Relaxed structures: CuGa2AlO5

In CuGa2AlO5, every Ga atom was replaced by Sc or In. Each began in the structure of CuGa2AlO5, and the atoms and the lattice relaxed within its symmetry.

CuGa2AlO5 (P3m1), unstable to distortion according to a learned potential, relaxed in rev-vdW-DF2 (VASP):
{"group": "P3m1", "cell": {"a": 2.964, "c": 12.675}, "sites": [["Al", "1a", 0, 0, 0.1173], ["Cu", "1c", "2/3", "1/3", 0.8613], ["Ga", "1b", "1/3", "2/3", 0.3367], ["Ga", "1b", "1/3", "2/3", 0.6579], ["O", "1a", 0, 0, 0.3918], ["O", "1a", 0, 0, 0.7627], ["O", "1b", "1/3", "2/3", 0.0618], ["O", "1c", "2/3", "1/3", 0.2177], ["O", "1c", "2/3", "1/3", 0.5928]]}

CuGa2AlO5 (P3m1), unstable to distortion according to a learned potential, relaxed in BEEF-vdW (VASP) (doubtful: it relaxed to a cell whose proportions differ from the given one's by over 8%):
{"group": "P3m1", "cell": {"a": 2.985, "c": 13.598}, "sites": [["Al", "1a", 0, 0, 0.124], ["Cu", "1c", "2/3", "1/3", 0.8514], ["Ga", "1b", "1/3", "2/3", 0.3307], ["Ga", "1b", "1/3", "2/3", 0.6584], ["O", "1a", 0, 0, 0.3837], ["O", "1a", 0, 0, 0.7585], ["O", "1b", "1/3", "2/3", 0.0741], ["O", "1c", "2/3", "1/3", 0.2205], ["O", "1c", "2/3", "1/3", 0.5988]]}

CuSc2AlO5 (P3m1), unstable to distortion according to a learned potential, relaxed in rev-vdW-DF2 (VASP):
{"group": "P3m1", "cell": {"a": 3.115, "c": 12.533}, "sites": [["Al", "1a", 0, 0, 0.1069], ["Cu", "1c", "2/3", "1/3", 0.8605], ["O", "1a", 0, 0, 0.3888], ["O", "1a", 0, 0, 0.7787], ["O", "1b", "1/3", "2/3", 0.0567], ["O", "1c", "2/3", "1/3", 0.2091], ["O", "1c", "2/3", "1/3", 0.6013], ["Sc", "1b", "1/3", "2/3", 0.328], ["Sc", "1b", "1/3", "2/3", 0.67]]}

CuSc2AlO5 (P3m1), unstable to distortion according to a learned potential, relaxed in BEEF-vdW (VASP) (doubtful: it relaxed to a cell whose proportions differ from the given one's by over 8%):
{"group": "P3m1", "cell": {"a": 3.133, "c": 13.468}, "sites": [["Al", "1a", 0, 0, 0.1155], ["Cu", "1c", "2/3", "1/3", 0.8514], ["O", "1a", 0, 0, 0.3819], ["O", "1a", 0, 0, 0.7711], ["O", "1b", "1/3", "2/3", 0.0696], ["O", "1c", "2/3", "1/3", 0.2131], ["O", "1c", "2/3", "1/3", 0.605], ["Sc", "1b", "1/3", "2/3", 0.3242], ["Sc", "1b", "1/3", "2/3", 0.668]]}

CuIn2AlO5 (P3m1), unstable to distortion according to a learned potential, relaxed in rev-vdW-DF2 (VASP):
{"group": "P3m1", "cell": {"a": 3.21, "c": 12.281}, "sites": [["Al", "1a", 0, 0, 0.0962], ["Cu", "1c", "2/3", "1/3", 0.8728], ["In", "1b", "1/3", "2/3", 0.3277], ["In", "1b", "1/3", "2/3", 0.6728], ["O", "1a", 0, 0, 0.3967], ["O", "1a", 0, 0, 0.7972], ["O", "1b", "1/3", "2/3", 0.0439], ["O", "1c", "2/3", "1/3", 0.1953], ["O", "1c", "2/3", "1/3", 0.5974]]}

CuIn2AlO5 (P3m1), unstable to distortion according to a learned potential, relaxed in BEEF-vdW (VASP):
{"group": "P3m1", "cell": {"a": 3.229, "c": 12.993}, "sites": [["Al", "1a", 0, 0, 0.0993], ["Cu", "1c", "2/3", "1/3", 0.8701], ["In", "1b", "1/3", "2/3", 0.3211], ["In", "1b", "1/3", "2/3", 0.6759], ["O", "1a", 0, 0, 0.3874], ["O", "1a", 0, 0, 0.795], ["O", "1b", "1/3", "2/3", 0.051], ["O", "1c", "2/3", "1/3", 0.1957], ["O", "1c", "2/3", "1/3", 0.6047]]}

CuSc2AlO5 (P3m1), held on the lattice of CuGa2AlO5, relaxed in r2SCAN+rVV10 (VASP):
{"group": "P3m1", "cell": {"a": 2.943, "c": 12.386}, "sites": [["Al", "1a", 0, 0, 0.1083], ["Cu", "1c", "2/3", "1/3", 0.8689], ["O", "1a", 0, 0, 0.4009], ["O", "1a", 0, 0, 0.7752], ["O", "1b", "1/3", "2/3", 0.0527], ["O", "1c", "2/3", "1/3", 0.2091], ["O", "1c", "2/3", "1/3", 0.5876], ["Sc", "1b", "1/3", "2/3", 0.3322], ["Sc", "1b", "1/3", "2/3", 0.6652]]}

CuSc2AlO5 (P3m1), held on the lattice of CuGa2AlO5, relaxed in rev-vdW-DF2 (VASP):
{"group": "P3m1", "cell": {"a": 2.964, "c": 12.677}, "sites": [["Al", "1a", 0, 0, 0.1109], ["Cu", "1c", "2/3", "1/3", 0.8645], ["O", "1a", 0, 0, 0.3987], ["O", "1a", 0, 0, 0.7724], ["O", "1b", "1/3", "2/3", 0.0567], ["O", "1c", "2/3", "1/3", 0.2116], ["O", "1c", "2/3", "1/3", 0.5895], ["Sc", "1b", "1/3", "2/3", 0.3312], ["Sc", "1b", "1/3", "2/3", 0.6645]]}

CuSc2AlO5 (P3m1), held on the lattice of CuGa2AlO5, relaxed in BEEF-vdW (VASP) (doubtful: it relaxed to a cell whose proportions differ from the given one's by over 8%):
{"group": "P3m1", "cell": {"a": 2.985, "c": 13.58}, "sites": [["Al", "1a", 0, 0, 0.1178], ["Cu", "1c", "2/3", "1/3", 0.8563], ["O", "1a", 0, 0, 0.3905], ["O", "1a", 0, 0, 0.7669], ["O", "1b", "1/3", "2/3", 0.0682], ["O", "1c", "2/3", "1/3", 0.2146], ["O", "1c", "2/3", "1/3", 0.5949], ["Sc", "1b", "1/3", "2/3", 0.3266], ["Sc", "1b", "1/3", "2/3", 0.664]]}
